Relaxed structures: Hg2TeSe

One point defect at a time was put into Hg2TeSe: Hg-on-Se antisite; H interstitial. The perfect cell has 32 atoms. Its lattice was held, and the atoms relaxed.

A neutral Hg-on-Se antisite in Hg2TeSe (P-4m2), 32-atom cell, relaxed in PBE:
{"group": "I-42m", "cell": {"a": 12.934, "c": 12.884}, "sites": [["Hg", "2b", 0, 0, 0.5], ["Hg", "8i", 0.1222, 0.1222, 0.8814], ["Hg", "8i", 0.1421, 0.1421, 0.3751], ["Hg", "16j", 0.122, 0.3747, 0.1171], ["Se", "2a", 0, 0, 0], ["Se", "4c", 0, 0.5, 0], ["Se", "8i", 0.2442, 0.2442, 0.0039], ["Te", "16j", 0.0021, 0.2507, 0.7482]]}

A neutral H interstitial in Hg2TeSe (P-4m2), 32-atom cell, relaxed in PBE:
33
Lattice="-6.4669 6.4419 6.4669 6.4669 6.4419 6.4669 -6.4669 6.4419 -6.4669" pbc="T T T"
H -5.345 5.544 -5.337
Te -8.046 8.015 -4.782
Se -1.738 11.172 -1.708
Te -4.815 8.018 -1.581
Se -1.556 4.762 -1.535
Hg -9.513 9.638 -0.106
Hg -6.464 12.772 -0.039
Hg -3.205 3.302 0.103
Hg -3.276 9.735 0.093
Se -4.849 4.83 1.611
Se 1.595 4.825 1.601
Te -1.581 8.051 1.631
Se -4.867 11.279 1.622
Te -8.028 14.456 1.648
Te -8.008 8.038 1.671
Se 1.898 10.982 1.915
Hg -3.207 6.298 3.173
Hg -3.26 12.736 3.232
Hg 0.096 3.306 3.259
Hg -6.389 9.775 3.277
Hg -9.531 12.82 3.388
Hg -0.131 9.644 3.464
Se -1.571 4.818 4.809
Te -4.826 14.496 4.848
Te -4.77 8.025 4.853
Te 1.686 8.03 4.904
Se -1.677 11.261 4.923
Hg -6.453 12.804 6.443
Hg -0.013 12.77 6.455
Hg -3.231 9.718 6.593
Hg -3.291 12.8 9.609
Hg 0.053 9.77 9.687
Hg -0.473 13.111 12.428
